Relaxed structures: Ca3TlN

One point defect at a time was put into Ca3TlN: Ca vacancy; Ca-on-Tl antisite. The perfect cell has 40 atoms. Its lattice was held, and the atoms relaxed.

Ca3TlN (Pm-3m), relaxed in LDA (CP2K):
{"group": "Pm-3m", "cell": {"a": 4.83}, "sites": [["Ca", "3c", 0, 0.5, 0.5], ["N", "1b", 0.5, 0.5, 0.5], ["Tl", "1a", 0, 0, 0]]}

A neutral Ca vacancy in Ca3TlN (Pm-3m), 40-atom cell, relaxed in r2SCAN (our DFT code):
{"group": "P4/mmm", "cell": {"a": 9.831, "c": 9.831}, "sites": [["Ca", "1b", 0, 0, 0.5], ["Ca", "1c", 0.5, 0.5, 0], ["Ca", "1d", 0.5, 0.5, 0.5], ["Ca", "2e", 0, 0.5, 0.5], ["Ca", "2f", 0, 0.5, 0], ["Ca", "8s", 0, 0.242, 0.2373], ["Ca", "8t", 0.2472, 0.5, 0.2508], ["N", "2g", 0, 0, 0.2677], ["N", "2h", 0.5, 0.5, 0.2508], ["N", "4i", 0, 0.5, 0.2491], ["Tl", "4j", 0.2594, 0.2594, 0], ["Tl", "4k", 0.2501, 0.2501, 0.5]]}

A neutral Ca vacancy in Ca3TlN (Pm-3m), 40-atom cell, relaxed in PBEsol (our DFT code):
{"group": "P4/mmm", "cell": {"a": 9.753, "c": 9.753}, "sites": [["Ca", "1b", 0, 0, 0.5], ["Ca", "1c", 0.5, 0.5, 0], ["Ca", "1d", 0.5, 0.5, 0.5], ["Ca", "2e", 0, 0.5, 0.5], ["Ca", "2f", 0, 0.5, 0], ["Ca", "8s", 0, 0.2419, 0.2368], ["Ca", "8t", 0.2474, 0.5, 0.2509], ["N", "2g", 0, 0, 0.2675], ["N", "2h", 0.5, 0.5, 0.251], ["N", "4i", 0, 0.5, 0.2491], ["Tl", "4j", 0.2599, 0.2599, 0], ["Tl", "4k", 0.2492, 0.2492, 0.5]]}

A neutral Ca vacancy in Ca3TlN (Pm-3m), 40-atom cell, relaxed in LDA (CP2K):
{"group": "P4/mmm", "cell": {"a": 9.66, "c": 9.66}, "sites": [["Ca", "1b", 0, 0, 0.5], ["Ca", "1c", 0.5, 0.5, 0], ["Ca", "1d", 0.5, 0.5, 0.5], ["Ca", "2e", 0, 0.5, 0.5], ["Ca", "2f", 0, 0.5, 0], ["Ca", "8s", 0, 0.2422, 0.2353], ["Ca", "8t", 0.2476, 0.5, 0.2509], ["N", "2g", 0, 0, 0.2664], ["N", "2h", 0.5, 0.5, 0.2509], ["N", "4i", 0, 0.5, 0.249], ["Tl", "4j", 0.2598, 0.2598, 0], ["Tl", "4k", 0.2493, 0.2493, 0.5]]}

A neutral Ca-on-Tl antisite in Ca3TlN (Pm-3m), 40-atom cell, relaxed in r2SCAN (our DFT code):
{"group": "Pm-3m", "cell": {"a": 9.831}, "sites": [["Ca", "1a", 0, 0, 0], ["Ca", "12i", 0, 0.2594, 0.2594], ["Ca", "12j", 0.2516, 0.2516, 0.5], ["N", "8g", 0.2491, 0.2491, 0.2491], ["Tl", "1b", 0.5, 0.5, 0.5], ["Tl", "3c", 0, 0.5, 0.5], ["Tl", "3d", 0, 0, 0.5]]}

A neutral Ca-on-Tl antisite in Ca3TlN (Pm-3m), 40-atom cell, relaxed in PBEsol (our DFT code):
{"group": "Pm-3m", "cell": {"a": 9.753}, "sites": [["Ca", "1a", 0, 0, 0], ["Ca", "12i", 0, 0.2588, 0.2588], ["Ca", "12j", 0.2513, 0.2513, 0.5], ["N", "8g", 0.249, 0.249, 0.249], ["Tl", "1b", 0.5, 0.5, 0.5], ["Tl", "3c", 0, 0.5, 0.5], ["Tl", "3d", 0, 0, 0.5]]}

A neutral Ca-on-Tl antisite in Ca3TlN (Pm-3m), 40-atom cell, relaxed in LDA (CP2K):
{"group": "Pm-3m", "cell": {"a": 9.66}, "sites": [["Ca", "1a", 0, 0, 0], ["Ca", "12i", 0, 0.2594, 0.2594], ["Ca", "12j", 0.2516, 0.2516, 0.5], ["N", "8g", 0.2489, 0.2489, 0.2489], ["Tl", "1b", 0.5, 0.5, 0.5], ["Tl", "3c", 0, 0.5, 0.5], ["Tl", "3d", 0, 0, 0.5]]}
